Relaxed structures: Sr2HfRuO6

Biaxial strain was applied to Sr2HfRuO6 in the (001) plane. Positive strain is tensile. Indices refer to the conventional cell of the ordered crystal (C2/m). The atoms and the rest of the lattice relaxed, so that the only stress is the imposed one.

Sr2HfRuO6 (C2/m), -2% biaxial strain in the (001) plane, spin-polarized, relaxed in PBE (VASP):
{"group": "C2/m", "cell": {"a": 9.668, "b": 5.584, "c": 5.776, "beta": 124.45}, "sites": [["Hf", "2b", 0, 0.5, 0], ["O", "4i", 0.2444, 0, 0.8044], ["O", "8j", 0.0308, 0.2473, 0.2848], ["Ru", "2c", 0, 0, 0.5], ["Sr", "4i", 0.2445, 0.5, 0.7392]]}

Sr2HfRuO6 (C2/m), -1% biaxial strain in the (001) plane, spin-polarized, relaxed in PBE (VASP):
{"group": "C2/m", "cell": {"a": 9.767, "b": 5.641, "c": 5.756, "beta": 124.93}, "sites": [["Hf", "2b", 0, 0.5, 0], ["O", "4i", 0.2451, 0, 0.8022], ["O", "8j", 0.0297, 0.2468, 0.2837], ["Ru", "2c", 0, 0, 0.5], ["Sr", "4i", 0.2467, 0.5, 0.7421]]}

Sr2HfRuO6 (C2/m), +1% biaxial strain in the (001) plane, spin-polarized, relaxed in PBE (VASP):
{"group": "C2/m", "cell": {"a": 9.826, "b": 5.755, "c": 5.718, "beta": 124.73}, "sites": [["Hf", "2b", 0, 0.5, 0], ["O", "4i", 0.2463, 0, 0.6951], ["O", "8j", 0.0272, 0.2459, 0.7732], ["Ru", "2c", 0, 0, 0.5], ["Sr", "4i", 0.2486, 0, 0.2456]]}

Sr2HfRuO6 (C2/m), +2% biaxial strain in the (001) plane, spin-polarized, relaxed in PBE (VASP):
{"group": "C2/m", "cell": {"a": 9.765, "b": 5.812, "c": 5.701, "beta": 123.87}, "sites": [["Hf", "2b", 0, 0.5, 0], ["O", "4i", 0.2469, 0, 0.6985], ["O", "8j", 0.026, 0.2454, 0.772], ["Ru", "2c", 0, 0, 0.5], ["Sr", "4i", 0.2462, 0, 0.2441]]}

Sr2HfRuO6 (C2/m), +2% biaxial strain in the (001) plane, other dimensions held, spin-polarized, relaxed in PBE (VASP):
{"group": "C2/m", "cell": {"a": 9.911, "b": 5.812, "c": 5.775, "beta": 124.71}, "sites": [["Hf", "2b", 0, 0.5, 0], ["O", "4i", 0.2464, 0, 0.6986], ["O", "8j", 0.0253, 0.246, 0.7714], ["Ru", "2c", 0, 0, 0.5], ["Sr", "4i", 0.2485, 0, 0.2461]]}
